Relaxed structures: YPd2Al

Shear strain was applied to YPd2Al between [11-20] and [1-100]. The strain is the decrease of the right angle between them, in hundredths of a radian. Only the atoms relaxed in the strained cells.

YPd2Al (P63/mmc), relaxed in optB86b-vdW (VASP):
{"group": "P6_3/mmc", "cell": {"a": 4.349, "c": 9.067}, "sites": [["Al", "2a", 0, 0, 0], ["Pd", "4f", "1/3", "2/3", 0.5796], ["Y", "2c", "1/3", "2/3", 0.25]]}

YPd2Al (P63/mmc), relaxed in OFR2 (VASP):
{"group": "P6_3/mmc", "cell": {"a": 4.327, "c": 9.051}, "sites": [["Al", "2a", 0, 0, 0], ["Pd", "4f", "1/3", "2/3", 0.5783], ["Y", "2c", "1/3", "2/3", 0.25]]}

YPd2Al (P63/mmc), relaxed in HSE03 (our DFT code):
{"group": "P6_3/mmc", "cell": {"a": 4.357, "c": 9.144}, "sites": [["Al", "2a", 0, 0, 0], ["Pd", "4f", "1/3", "2/3", 0.5772], ["Y", "2c", "1/3", "2/3", 0.25]]}

YPd2Al (P63/mmc), relaxed in vdW-DF-cx (SIESTA):
{"group": "P6_3/mmc", "cell": {"a": 4.362, "c": 8.969}, "sites": [["Al", "2a", 0, 0, 0], ["Pd", "4f", "1/3", "2/3", 0.5806], ["Y", "2c", "1/3", "2/3", 0.25]]}

YPd2Al (P63/mmc), +1.12% shear strain between [11-20] and [1-100], relaxed in r2SCAN (our DFT code):
{"group": "P2_1/m", "cell": {"a": 4.328, "b": 9.14, "c": 4.349, "beta": 119.52}, "sites": [["Al", "2a", 0, 0, 0], ["Pd", "4f", 0.3334, 0.0775, 0.6672], ["Y", "2e", 0.3333, 0.75, 0.6672]]}

YPd2Al (P63/mmc), +1.12% shear strain between [11-20] and [1-100], relaxed in PBEsol (our DFT code):
{"group": "P2_1/m", "cell": {"a": 4.307, "b": 9.005, "c": 4.328, "beta": 119.52}, "sites": [["Al", "2a", 0, 0, 0], ["Pd", "4f", 0.3334, 0.0787, 0.667], ["Y", "2e", 0.3333, 0.75, 0.6675]]}

YPd2Al (P63/mmc), +1.12% shear strain between [11-20] and [1-100], relaxed in r2SCAN+SOC (our DFT code):
{"group": "P2_1/m", "cell": {"a": 4.327, "b": 9.141, "c": 4.348, "beta": 119.52}, "sites": [["Al", "2a", 0, 0, 0], ["Pd", "4f", 0.3333, 0.0776, 0.6672], ["Y", "2e", 0.3333, 0.75, 0.6673]]}

YPd2Al (P63/mmc), +1.12% shear strain between [11-20] and [1-100], relaxed in OFR2 (VASP):
{"group": "P2_1/m", "cell": {"a": 4.306, "b": 9.052, "c": 4.327, "beta": 119.52}, "sites": [["Al", "2a", 0, 0, 0], ["Pd", "4f", 0.3334, 0.0784, 0.667], ["Y", "2e", 0.3333, 0.75, 0.6674]]}

YPd2Al (P63/mmc), +1.12% shear strain between [11-20] and [1-100], relaxed in HSE03 (our DFT code):
{"group": "P2_1/m", "cell": {"a": 4.336, "b": 9.144, "c": 4.357, "beta": 119.52}, "sites": [["Al", "2a", 0, 0, 0], ["Pd", "4f", 0.3333, 0.0772, 0.6673], ["Y", "2e", 0.3333, 0.75, 0.6675]]}

YPd2Al (P63/mmc), +1.12% shear strain between [11-20] and [1-100], relaxed in HSE06 (our DFT code):
{"group": "P2_1/m", "cell": {"a": 4.334, "b": 9.14, "c": 4.355, "beta": 119.52}, "sites": [["Al", "2a", 0, 0, 0], ["Pd", "4f", 0.3333, 0.0771, 0.6673], ["Y", "2e", 0.3333, 0.75, 0.6674]]}

YPd2Al (P63/mmc), +1.12% shear strain between [11-20] and [1-100], relaxed in vdW-DF-cx (SIESTA):
{"group": "P2_1/m", "cell": {"a": 4.341, "b": 8.969, "c": 4.362, "beta": 119.52}, "sites": [["Al", "2a", 0, 0, 0], ["Pd", "4f", 0.3334, 0.0806, 0.6668], ["Y", "2e", 0.3333, 0.75, 0.6678]]}

YPd2Al (P63/mmc), +2.25% shear strain between [11-20] and [1-100], relaxed in r2SCAN (our DFT code):
{"group": "P2_1/m", "cell": {"a": 4.307, "b": 9.14, "c": 4.349, "beta": 119.03}, "sites": [["Al", "2a", 0, 0, 0], ["Pd", "4f", 0.3334, 0.0776, 0.6677], ["Y", "2e", 0.3333, 0.75, 0.6678]]}

YPd2Al (P63/mmc), +2.25% shear strain between [11-20] and [1-100], relaxed in PBEsol (our DFT code):
{"group": "P2_1/m", "cell": {"a": 4.286, "b": 9.005, "c": 4.328, "beta": 119.03}, "sites": [["Al", "2a", 0, 0, 0], ["Pd", "4f", 0.3334, 0.0788, 0.6673], ["Y", "2e", 0.3333, 0.75, 0.6684]]}

YPd2Al (P63/mmc), +2.25% shear strain between [11-20] and [1-100], relaxed in r2SCAN+SOC (our DFT code):
{"group": "P2_1/m", "cell": {"a": 4.306, "b": 9.141, "c": 4.348, "beta": 119.03}, "sites": [["Al", "2a", 0, 0, 0], ["Pd", "4f", 0.3334, 0.0777, 0.6677], ["Y", "2e", 0.3333, 0.75, 0.6679]]}

YPd2Al (P63/mmc), +2.25% shear strain between [11-20] and [1-100], relaxed in OFR2 (VASP):
{"group": "P2_1/m", "cell": {"a": 4.285, "b": 9.052, "c": 4.328, "beta": 119.03}, "sites": [["Al", "2a", 0, 0, 0], ["Pd", "4f", 0.3334, 0.0785, 0.6674], ["Y", "2e", 0.3333, 0.75, 0.6683]]}

YPd2Al (P63/mmc), +2.25% shear strain between [11-20] and [1-100], relaxed in HSE03 (our DFT code):
{"group": "P2_1/m", "cell": {"a": 4.315, "b": 9.144, "c": 4.357, "beta": 119.03}, "sites": [["Al", "2a", 0, 0, 0], ["Pd", "4f", 0.3333, 0.0772, 0.6679], ["Y", "2e", 0.3333, 0.75, 0.6682]]}

YPd2Al (P63/mmc), +2.25% shear strain between [11-20] and [1-100], relaxed in HSE06 (our DFT code):
{"group": "P2_1/m", "cell": {"a": 4.313, "b": 9.14, "c": 4.356, "beta": 119.03}, "sites": [["Al", "2a", 0, 0, 0], ["Pd", "4f", 0.3333, 0.0771, 0.668], ["Y", "2e", 0.3333, 0.75, 0.6681]]}

YPd2Al (P63/mmc), +2.25% shear strain between [11-20] and [1-100], relaxed in vdW-DF-cx (SIESTA):
{"group": "P2_1/m", "cell": {"a": 4.319, "b": 8.969, "c": 4.362, "beta": 119.03}, "sites": [["Al", "2a", 0, 0, 0], ["Pd", "4f", 0.3335, 0.0807, 0.6671], ["Y", "2e", 0.3332, 0.75, 0.6689]]}

YPd2Al (P63/mmc), +3.38% shear strain between [11-20] and [1-100], relaxed in r2SCAN (our DFT code):
{"group": "P2_1/m", "cell": {"a": 4.286, "b": 9.14, "c": 4.35, "beta": 118.54}, "sites": [["Al", "2a", 0, 0, 0], ["Pd", "4f", 0.3335, 0.0778, 0.6682], ["Y", "2e", 0.3334, 0.75, 0.6684]]}

YPd2Al (P63/mmc), +3.38% shear strain between [11-20] and [1-100], relaxed in PBEsol (our DFT code):
{"group": "P2_1/m", "cell": {"a": 4.265, "b": 9.005, "c": 4.329, "beta": 118.54}, "sites": [["Al", "2a", 0, 0, 0], ["Pd", "4f", 0.3335, 0.0789, 0.6677], ["Y", "2e", 0.3333, 0.75, 0.6693]]}

YPd2Al (P63/mmc), +3.38% shear strain between [11-20] and [1-100], relaxed in optB86b-vdW (VASP):
{"group": "P2_1/m", "cell": {"a": 4.286, "b": 9.067, "c": 4.35, "beta": 118.54}, "sites": [["Al", "2a", 0, 0, 0], ["Pd", "4f", 0.3335, 0.0798, 0.6677], ["Y", "2e", 0.3333, 0.75, 0.6697]]}

YPd2Al (P63/mmc), +3.38% shear strain between [11-20] and [1-100], relaxed in r2SCAN+SOC (our DFT code):
{"group": "P2_1/m", "cell": {"a": 4.284, "b": 9.141, "c": 4.348, "beta": 118.54}, "sites": [["Al", "2a", 0, 0, 0], ["Pd", "4f", 0.3335, 0.0778, 0.6682], ["Y", "2e", 0.3332, 0.75, 0.6685]]}

YPd2Al (P63/mmc), +3.38% shear strain between [11-20] and [1-100], relaxed in OFR2 (VASP):
{"group": "P2_1/m", "cell": {"a": 4.264, "b": 9.052, "c": 4.328, "beta": 118.54}, "sites": [["Al", "2a", 0, 0, 0], ["Pd", "4f", 0.3335, 0.0786, 0.6678], ["Y", "2e", 0.3333, 0.75, 0.6692]]}

YPd2Al (P63/mmc), +3.38% shear strain between [11-20] and [1-100], relaxed in HSE03 (our DFT code):
{"group": "P2_1/m", "cell": {"a": 4.294, "b": 9.144, "c": 4.358, "beta": 118.54}, "sites": [["Al", "2a", 0, 0, 0], ["Pd", "4f", 0.3333, 0.0773, 0.6685], ["Y", "2e", 0.3332, 0.75, 0.6687]]}

YPd2Al (P63/mmc), +3.38% shear strain between [11-20] and [1-100], relaxed in HSE06 (our DFT code):
{"group": "P2_1/m", "cell": {"a": 4.292, "b": 9.14, "c": 4.356, "beta": 118.54}, "sites": [["Al", "2a", 0, 0, 0], ["Pd", "4f", 0.3333, 0.0772, 0.6686], ["Y", "2e", 0.3333, 0.75, 0.6685]]}

YPd2Al (P63/mmc), +3.38% shear strain between [11-20] and [1-100], relaxed in vdW-DF-cx (SIESTA):
{"group": "P2_1/m", "cell": {"a": 4.298, "b": 8.969, "c": 4.362, "beta": 118.54}, "sites": [["Al", "2a", 0, 0, 0], ["Pd", "4f", 0.3335, 0.0808, 0.6673], ["Y", "2e", 0.3332, 0.75, 0.6699]]}
